Relaxed structures: HfZrCN

One point defect at a time was put into HfZrCN: Zr vacancy; Zr-on-Hf antisite; C interstitial. The perfect cell has 32 atoms. Its lattice was held, and the atoms relaxed.

A neutral Zr vacancy in HfZrCN (Pmn21), 32-atom cell, relaxed in PBE:
31
Lattice="-0.0075 5.5348 5.572 -0.0075 -5.5348 5.572 6.4416 -5.5348 0.0087" pbc="T T T"
Hf -0.003 -0.002 1.9
N 4.704 -4.222 2.742
C 4.831 -6.916 2.791
C 1.603 -1.382 2.787
Zr -0.005 -2.746 3.737
Zr 3.26 -2.742 3.702
Hf 1.583 -5.54 4.63
Hf 4.827 -5.487 4.62
Hf 1.603 0.048 4.615
Hf 4.847 -0.005 4.635
N 3.186 -6.905 5.559
C 3.231 -4.153 5.55
C -0.008 -4.144 5.608
N -0.008 -1.381 5.606
N 3.24 -1.37 5.56
C -0.008 1.319 5.607
C 3.196 1.382 5.55
N -0.008 4.258 5.703
Zr 4.883 -2.779 6.483
Zr 1.541 2.756 6.478
Zr 4.815 -8.346 6.577
Zr 1.609 -2.811 6.572
Hf 3.214 -5.556 7.388
Hf 3.208 -0.021 7.388
Hf -0.01 -0.055 7.456
C 4.763 -6.869 8.35
N 1.723 -4.222 8.31
C 1.657 -1.334 8.345
N 4.842 -4.159 8.364
N 1.577 1.375 8.359
Zr 3.165 -2.742 9.274

A neutral Zr-on-Hf antisite in HfZrCN (Pmn21), 32-atom cell, relaxed in PBE:
32
Lattice="-0.0075 5.5348 5.572 -0.0075 -5.5348 5.572 6.4416 -5.5348 0.0087" pbc="T T T"
Hf -0.001 -0.018 1.848
C 4.829 -6.904 2.792
N 4.83 -4.167 2.796
C 1.607 -1.376 2.775
Zr 6.435 -8.284 3.731
Zr 3.217 -2.749 3.726
Zr -0.005 2.787 3.722
Hf 1.604 -5.516 4.636
Hf 4.824 -5.516 4.642
Zr 1.604 0.017 4.637
Hf 4.826 0.019 4.642
N 3.211 -6.902 5.576
N 6.42 -6.908 5.588
C -0.006 -4.167 5.569
C 3.212 -4.167 5.574
C 6.426 -4.16 5.584
N 3.228 -1.373 5.584
C 3.222 1.375 5.58
N -0.005 4.167 5.572
Zr 4.823 -8.321 6.517
Zr 1.602 -2.786 6.508
Zr 4.822 -2.786 6.517
Zr 1.602 2.747 6.51
Hf 3.209 -5.553 7.424
Hf 6.43 -5.555 7.429
Hf 3.213 -0.02 7.425
N 1.599 -4.161 8.349
C 4.819 -6.904 8.364
N 4.818 -4.167 8.368
C 1.599 -1.369 8.357
N 1.599 1.367 8.362
Zr 3.208 -2.748 9.298

A neutral C interstitial in HfZrCN (Pmn21), 32-atom cell, relaxed in PBE:
33
Lattice="-0.0075 5.5348 5.572 -0.0075 -5.5348 5.572 6.4416 -5.5348 0.0087" pbc="T T T"
Hf 6.417 -5.455 1.859
C 4.804 -6.882 2.78
N 4.851 -4.138 2.783
C 1.607 -1.341 2.849
Zr 6.387 -8.332 3.714
Zr 3.266 -2.797 3.709
Zr 0.042 2.804 3.681
Hf 1.604 -5.461 4.617
Hf 4.839 -5.546 4.618
Hf 4.811 -0.011 4.618
Hf 1.604 -0.314 4.69
C 1.604 1.772 5.035
C 0.252 1.375 5.532
C 2.954 1.375 5.536
C 6.38 -9.7 5.562
N 3.218 -6.864 5.557
N 6.376 -6.937 5.591
C 3.268 -4.165 5.558
N 3.271 -1.402 5.587
N 6.429 -1.329 5.561
Zr 4.785 -8.276 6.491
Zr 1.602 -2.812 6.474
Zr 4.86 -2.741 6.491
Zr 1.601 3.05 6.663
Hf 3.232 -5.455 7.427
Hf 0 -0.038 7.424
Hf 3.201 -0.038 7.428
N 1.599 -4.197 8.188
C 1.599 -1.346 8.317
N 1.599 1.389 8.348
C 4.843 -6.882 8.352
N 4.797 -4.138 8.354
Zr 3.162 -2.731 9.258
